Relaxed structures: Sn3ZnO4

In Sn3ZnO4, every Zn atom was replaced by Mg, Cu or Cd. Each began in the structure of Sn3ZnO4, and the atoms and the lattice relaxed within its symmetry.

Sn3ZnO4 (Amm2), relaxed in r2SCAN+rVV10 (our DFT code):
{"group": "Amm2", "cell": {"a": 3.872, "b": 7.416, "c": 9.506}, "sites": [["O", "2a", 0, 0, 0.0267], ["O", "2a", 0, 0, 0.4943], ["O", "4e", 0.5, 0.2409, 0.0043], ["Sn", "2b", 0.5, 0, 0.1375], ["Sn", "4d", 0, 0.2385, 0.8893], ["Zn", "2b", 0.5, 0, 0.5544]]}

Sn3ZnO4 (Amm2), relaxed in rVV10 (our DFT code):
{"group": "Amm2", "cell": {"a": 4.004, "b": 7.549, "c": 9.76}, "sites": [["O", "2a", 0, 0, 0.0263], ["O", "2a", 0, 0, 0.4989], ["O", "4e", 0.5, 0.2426, 0.0027], ["Sn", "2b", 0.5, 0, 0.1355], ["Sn", "4d", 0, 0.2392, 0.8903], ["Zn", "2b", 0.5, 0, 0.5532]]}

Sn3ZnO4 (Amm2), relaxed in vdW-DF3-opt2 (Quantum ESPRESSO):
{"group": "Amm2", "cell": {"a": 3.965, "b": 7.442, "c": 9.614}, "sites": [["O", "2a", 0, 0, 0.028], ["O", "2a", 0, 0, 0.4988], ["O", "4e", 0.5, 0.2413, 0.0022], ["Sn", "2b", 0.5, 0, 0.1373], ["Sn", "4d", 0, 0.2386, 0.8894], ["Zn", "2b", 0.5, 0, 0.5526]]}

Sn3ZnO4 (Amm2), relaxed in LDA (CP2K):
{"group": "Amm2", "cell": {"a": 3.877, "b": 7.355, "c": 9.361}, "sites": [["O", "2a", 0, 0, 0.025], ["O", "2a", 0, 0, 0.5003], ["O", "4e", 0.5, 0.2418, 0.0024], ["Sn", "2b", 0.5, 0, 0.1377], ["Sn", "4d", 0, 0.2409, 0.8874], ["Zn", "2b", 0.5, 0, 0.5574]]}

Sn3MgO4 (Amm2), relaxed in r2SCAN+rVV10 (our DFT code):
{"group": "Amm2", "cell": {"a": 3.83, "b": 7.486, "c": 9.53}, "sites": [["Mg", "2b", 0.5, 0, 0.5533], ["O", "2a", 0, 0, 0.0257], ["O", "2a", 0, 0, 0.4914], ["O", "4e", 0.5, 0.2409, 0.0062], ["Sn", "2b", 0.5, 0, 0.1364], ["Sn", "4d", 0, 0.2384, 0.8903]]}

Sn3MgO4 (Amm2), relaxed in LDA (CP2K):
{"group": "Amm2", "cell": {"a": 3.853, "b": 7.409, "c": 9.373}, "sites": [["Mg", "2b", 0.5, 0, 0.557], ["O", "2a", 0, 0, 0.0263], ["O", "2a", 0, 0, 0.4953], ["O", "4e", 0.5, 0.2394, 0.0037], ["Sn", "2b", 0.5, 0, 0.1368], ["Sn", "4d", 0, 0.2395, 0.8886]]}

Sn3CuO4 (Amm2), relaxed in rVV10 (our DFT code):
{"group": "Amm2", "cell": {"a": 3.98, "b": 7.489, "c": 9.809}, "sites": [["Cu", "2b", 0.5, 0, 0.5381], ["O", "2a", 0, 0, 0.0243], ["O", "2a", 0, 0, 0.5101], ["O", "4e", 0.5, 0.2467, 0.0046], ["Sn", "2b", 0.5, 0, 0.1373], ["Sn", "4d", 0, 0.2414, 0.8906]]}

Sn3CuO4 (Amm2), relaxed in LDA (CP2K):
{"group": "Amm2", "cell": {"a": 3.895, "b": 7.245, "c": 9.313}, "sites": [["Cu", "2b", 0.5, 0, 0.5431], ["O", "2a", 0, 0, 0.0237], ["O", "2a", 0, 0, 0.5146], ["O", "4e", 0.5, 0.2433, 0.0024], ["Sn", "2b", 0.5, 0, 0.1391], ["Sn", "4d", 0, 0.2449, 0.8874]]}

Sn3CdO4 (Amm2), relaxed in r2SCAN+rVV10 (our DFT code):
{"group": "Amm2", "cell": {"a": 3.865, "b": 7.466, "c": 9.29}, "sites": [["Cd", "2b", 0.5, 0, 0.6111], ["O", "2a", 0, 0, 0.0174], ["O", "2a", 0, 0, 0.4877], ["O", "4e", 0.5, 0.2336, 0.994], ["Sn", "2b", 0.5, 0, 0.129], ["Sn", "4d", 0, 0.2443, 0.8834]]}

Sn3CdO4 (Amm2), relaxed in rVV10 (our DFT code):
{"group": "Amm2", "cell": {"a": 4.048, "b": 7.595, "c": 9.538}, "sites": [["Cd", "2b", 0.5, 0, 0.6005], ["O", "2a", 0, 0, 0.0209], ["O", "2a", 0, 0, 0.4947], ["O", "4e", 0.5, 0.2323, 0.992], ["Sn", "2b", 0.5, 0, 0.1288], ["Sn", "4d", 0, 0.2419, 0.8856]]}

Sn3CdO4 (Amm2), relaxed in vdW-DF3-opt2 (Quantum ESPRESSO):
{"group": "Amm2", "cell": {"a": 3.979, "b": 7.487, "c": 9.33}, "sites": [["Cd", "2b", 0.5, 0, 0.6062], ["O", "2a", 0, 0, 0.0208], ["O", "2a", 0, 0, 0.4933], ["O", "4e", 0.5, 0.2322, 0.9914], ["Sn", "2b", 0.5, 0, 0.1305], ["Sn", "4d", 0, 0.2425, 0.8832]]}

Sn3CdO4 (Amm2), relaxed in LDA (CP2K):
{"group": "Amm2", "cell": {"a": 3.868, "b": 7.397, "c": 9.157}, "sites": [["Cd", "2b", 0.5, 0, 0.6152], ["O", "2a", 0, 0, 0.0171], ["O", "2a", 0, 0, 0.4914], ["O", "4e", 0.5, 0.2332, 0.9922], ["Sn", "2b", 0.5, 0, 0.1286], ["Sn", "4d", 0, 0.2455, 0.8816]]}

Sn3CdO4 (Amm2), held on the lattice of Sn3ZnO4, relaxed in r2SCAN+rVV10 (our DFT code):
{"group": "Amm2", "cell": {"a": 3.872, "b": 7.415, "c": 9.506}, "sites": [["Cd", "2b", 0.5, 0, 0.6086], ["O", "2a", 0, 0, 0.0184], ["O", "2a", 0, 0, 0.4882], ["O", "4e", 0.5, 0.2334, 0.9934], ["Sn", "2b", 0.5, 0, 0.1272], ["Sn", "4d", 0, 0.2436, 0.8854]]}

Sn3CdO4 (Amm2), held on the lattice of Sn3ZnO4, relaxed in rVV10 (our DFT code):
{"group": "Amm2", "cell": {"a": 4.005, "b": 7.548, "c": 9.76}, "sites": [["Cd", "2b", 0.5, 0, 0.6013], ["O", "2a", 0, 0, 0.0204], ["O", "2a", 0, 0, 0.4928], ["O", "4e", 0.5, 0.2328, 0.9925], ["Sn", "2b", 0.5, 0, 0.1271], ["Sn", "4d", 0, 0.242, 0.8867]]}

Sn3CdO4 (Amm2), held on the lattice of Sn3ZnO4, relaxed in LDA (CP2K):
{"group": "Amm2", "cell": {"a": 3.878, "b": 7.355, "c": 9.358}, "sites": [["Cd", "2b", 0.5, 0, 0.6125], ["O", "2a", 0, 0, 0.0181], ["O", "2a", 0, 0, 0.4919], ["O", "4e", 0.5, 0.233, 0.9917], ["Sn", "2b", 0.5, 0, 0.1269], ["Sn", "4d", 0, 0.2449, 0.8836]]}
